Relaxed structures: La2ScIr4Sb3

In La2ScIr4Sb3, one Ir atom in 12 (site 1 of 3) was replaced by Cu, Pd or Ag. All runs used one cell of 30 atoms, in which the atoms and the lattice relaxed.

La2ScIr4Sb3 (C222), relaxed in r2SCAN:
{"group": "C222", "cell": {"a": 6.139, "b": 6.14, "c": 11.42}, "sites": [["Ir", "2c", 0, 0.5, 0.5], ["Ir", "2d", 0, 0, 0.5], ["Ir", "4k", 0.25, 0.25, 0.8601], ["La", "4k", 0.25, 0.25, 0.2565], ["Sb", "2b", 0, 0.5, 0], ["Sb", "4k", 0.25, 0.25, 0.6328], ["Sc", "2a", 0, 0, 0]]}

La2ScIr4Sb3 (C222), relaxed in PBEsol:
{"group": "C222", "cell": {"a": 6.078, "b": 6.079, "c": 11.387}, "sites": [["Ir", "2c", 0, 0.5, 0.5], ["Ir", "2d", 0, 0, 0.5], ["Ir", "4k", 0.25, 0.25, 0.8601], ["La", "4k", 0.25, 0.25, 0.2566], ["Sb", "2b", 0, 0.5, 0], ["Sb", "4k", 0.25, 0.25, 0.6335], ["Sc", "2a", 0, 0, 0]]}

La2ScIr4Sb3 (C222), relaxed in HSE06:
{"group": "C222", "cell": {"a": 6.103, "b": 6.105, "c": 11.408}, "sites": [["Ir", "2c", 0, 0.5, 0.5], ["Ir", "2d", 0, 0, 0.5], ["Ir", "4k", 0.25, 0.25, 0.8598], ["La", "4k", 0.25, 0.25, 0.2583], ["Sb", "2b", 0, 0.5, 0], ["Sb", "4k", 0.25, 0.25, 0.6329], ["Sc", "2a", 0, 0, 0]]}

Cu substituting for Ir (site 1 of 3) in La2ScIr4Sb3 (C222), 1 in 12, relaxed in r2SCAN:
{"group": "C222", "cell": {"a": 6.165, "b": 18.657, "c": 11.263}, "sites": [["Cu", "2c", 0, 0.5, 0.5], ["Ir", "2d", 0, 0, 0.5], ["Ir", "4h", 0, 0.1652, 0.5], ["Ir", "4h", 0, 0.3277, 0.5], ["Ir", "4k", 0.25, 0.25, 0.1369], ["Ir", "8l", 0.2489, 0.0834, 0.8603], ["La", "4k", 0.25, 0.25, 0.7411], ["La", "8l", 0.2405, 0.0831, 0.26], ["Sb", "2b", 0, 0.5, 0], ["Sb", "4g", 0, 0.1663, 0], ["Sb", "4k", 0.25, 0.25, 0.3658], ["Sb", "8l", 0.2393, 0.4175, 0.6289], ["Sc", "2a", 0, 0, 0], ["Sc", "4g", 0, 0.3343, 0]]}

Cu substituting for Ir (site 1 of 3) in La2ScIr4Sb3 (C222), 1 in 12, relaxed in PBEsol:
{"group": "C222", "cell": {"a": 6.103, "b": 18.473, "c": 11.223}, "sites": [["Cu", "2c", 0, 0.5, 0.5], ["Ir", "2d", 0, 0, 0.5], ["Ir", "4h", 0, 0.1654, 0.5], ["Ir", "4h", 0, 0.3273, 0.5], ["Ir", "4k", 0.25, 0.25, 0.1362], ["Ir", "8l", 0.2487, 0.0833, 0.8598], ["La", "4k", 0.25, 0.25, 0.7419], ["La", "8l", 0.2396, 0.083, 0.2601], ["Sb", "2b", 0, 0.5, 0], ["Sb", "4g", 0, 0.1661, 0], ["Sb", "4k", 0.25, 0.25, 0.3642], ["Sb", "8l", 0.2381, 0.4175, 0.6292], ["Sc", "2a", 0, 0, 0], ["Sc", "4g", 0, 0.3345, 0]]}

Cu substituting for Ir (site 1 of 3) in La2ScIr4Sb3 (C222), 1 in 12, relaxed in HSE06:
{"group": "C222", "cell": {"a": 6.127, "b": 18.492, "c": 11.296}, "sites": [["Cu", "2c", 0, 0.5, 0.5], ["Ir", "2d", 0, 0, 0.5], ["Ir", "4h", 0, 0.1652, 0.5], ["Ir", "4h", 0, 0.329, 0.5], ["Ir", "4k", 0.25, 0.25, 0.1382], ["Ir", "8l", 0.2497, 0.0832, 0.8605], ["La", "4k", 0.25, 0.25, 0.7387], ["La", "8l", 0.2415, 0.0837, 0.26], ["Sb", "2b", 0, 0.5, 0], ["Sb", "4g", 0, 0.1665, 0], ["Sb", "4k", 0.25, 0.25, 0.3661], ["Sb", "8l", 0.2423, 0.4173, 0.6309], ["Sc", "2a", 0, 0, 0], ["Sc", "4g", 0, 0.3338, 0]]}

Pd substituting for Ir (site 1 of 3) in La2ScIr4Sb3 (C222), 1 in 12, relaxed in r2SCAN:
{"group": "C222", "cell": {"a": 6.18, "b": 18.733, "c": 11.243}, "sites": [["Ir", "2d", 0, 0, 0.5], ["Ir", "4h", 0, 0.1663, 0.5], ["Ir", "4h", 0, 0.327, 0.5], ["Ir", "4k", 0.25, 0.25, 0.1353], ["Ir", "8l", 0.2497, 0.083, 0.8608], ["La", "4k", 0.25, 0.25, 0.7428], ["La", "8l", 0.2432, 0.0831, 0.2593], ["Pd", "2c", 0, 0.5, 0.5], ["Sb", "2b", 0, 0.5, 0], ["Sb", "4g", 0, 0.1661, 0], ["Sb", "4k", 0.25, 0.25, 0.3644], ["Sb", "8l", 0.2448, 0.4154, 0.6299], ["Sc", "2a", 0, 0, 0], ["Sc", "4g", 0, 0.3344, 0]]}

Pd substituting for Ir (site 1 of 3) in La2ScIr4Sb3 (C222), 1 in 12, relaxed in PBEsol:
{"group": "C222", "cell": {"a": 6.119, "b": 18.517, "c": 11.219}, "sites": [["Ir", "2d", 0, 0, 0.5], ["Ir", "4h", 0, 0.1663, 0.5], ["Ir", "4h", 0, 0.3274, 0.5], ["Ir", "4k", 0.25, 0.25, 0.1355], ["Ir", "8l", 0.2495, 0.083, 0.8606], ["La", "4k", 0.25, 0.25, 0.7434], ["La", "8l", 0.2434, 0.083, 0.2588], ["Pd", "2c", 0, 0.5, 0.5], ["Sb", "2b", 0, 0.5, 0], ["Sb", "4g", 0, 0.1661, 0], ["Sb", "4k", 0.25, 0.25, 0.3636], ["Sb", "8l", 0.2446, 0.4157, 0.6307], ["Sc", "2a", 0, 0, 0], ["Sc", "4g", 0, 0.3344, 0]]}

Pd substituting for Ir (site 1 of 3) in La2ScIr4Sb3 (C222), 1 in 12, relaxed in HSE06:
{"group": "C222", "cell": {"a": 6.155, "b": 18.653, "c": 11.207}, "sites": [["Ir", "2d", 0, 0, 0.5], ["Ir", "4h", 0, 0.1662, 0.5], ["Ir", "4h", 0, 0.3267, 0.5], ["Ir", "4k", 0.25, 0.25, 0.1351], ["Ir", "8l", 0.2498, 0.4171, 0.8608], ["La", "4k", 0.25, 0.25, 0.7411], ["La", "8l", 0.2427, 0.0832, 0.2608], ["Pd", "2c", 0, 0.5, 0.5], ["Sb", "2b", 0, 0.5, 0], ["Sb", "4g", 0, 0.166, 0], ["Sb", "4k", 0.25, 0.25, 0.3639], ["Sb", "8l", 0.2446, 0.4154, 0.6301], ["Sc", "2a", 0, 0, 0], ["Sc", "4g", 0, 0.3344, 0]]}

Ag substituting for Ir (site 1 of 3) in La2ScIr4Sb3 (C222), 1 in 12, relaxed in r2SCAN:
{"group": "C222", "cell": {"a": 6.177, "b": 18.659, "c": 11.346}, "sites": [["Ag", "2c", 0, 0.5, 0.5], ["Ir", "2d", 0, 0, 0.5], ["Ir", "4h", 0, 0.1662, 0.5], ["Ir", "4h", 0, 0.3294, 0.5], ["Ir", "4k", 0.25, 0.25, 0.138], ["Ir", "8l", 0.2497, 0.4168, 0.8627], ["La", "4k", 0.25, 0.25, 0.741], ["La", "8l", 0.2477, 0.0839, 0.2562], ["Sb", "2b", 0, 0.5, 0], ["Sb", "4g", 0, 0.1668, 0], ["Sb", "4k", 0.25, 0.25, 0.3665], ["Sb", "8l", 0.2467, 0.0855, 0.6341], ["Sc", "2a", 0, 0, 0], ["Sc", "4g", 0, 0.3333, 0]]}

Ag substituting for Ir (site 1 of 3) in La2ScIr4Sb3 (C222), 1 in 12, relaxed in PBEsol:
{"group": "C222", "cell": {"a": 6.115, "b": 18.471, "c": 11.302}, "sites": [["Ag", "2c", 0, 0.5, 0.5], ["Ir", "2d", 0, 0, 0.5], ["Ir", "4h", 0, 0.1662, 0.5], ["Ir", "4h", 0, 0.3293, 0.5], ["Ir", "4k", 0.25, 0.25, 0.1378], ["Ir", "8l", 0.2499, 0.4168, 0.8623], ["La", "4k", 0.25, 0.25, 0.7415], ["La", "8l", 0.2473, 0.0837, 0.2563], ["Sb", "2b", 0, 0.5, 0], ["Sb", "4g", 0, 0.1667, 0], ["Sb", "4k", 0.25, 0.25, 0.3654], ["Sb", "8l", 0.248, 0.0853, 0.6344], ["Sc", "2a", 0, 0, 0], ["Sc", "4g", 0, 0.3335, 0]]}

Ag substituting for Ir (site 1 of 3) in La2ScIr4Sb3 (C222), 1 in 12, relaxed in HSE06:
{"group": "C222", "cell": {"a": 6.145, "b": 18.56, "c": 11.327}, "sites": [["Ag", "2c", 0, 0.5, 0.5], ["Ir", "2d", 0, 0, 0.5], ["Ir", "4h", 0, 0.166, 0.5], ["Ir", "4h", 0, 0.3295, 0.5], ["Ir", "4k", 0.25, 0.25, 0.1382], ["Ir", "8l", 0.2492, 0.4169, 0.8626], ["La", "4k", 0.25, 0.25, 0.7383], ["La", "8l", 0.2474, 0.0843, 0.2572], ["Sb", "2b", 0, 0.5, 0], ["Sb", "4g", 0, 0.1668, 0], ["Sb", "4k", 0.25, 0.25, 0.3663], ["Sb", "8l", 0.246, 0.0857, 0.6348], ["Sc", "2a", 0, 0, 0], ["Sc", "4g", 0, 0.3332, 0]]}
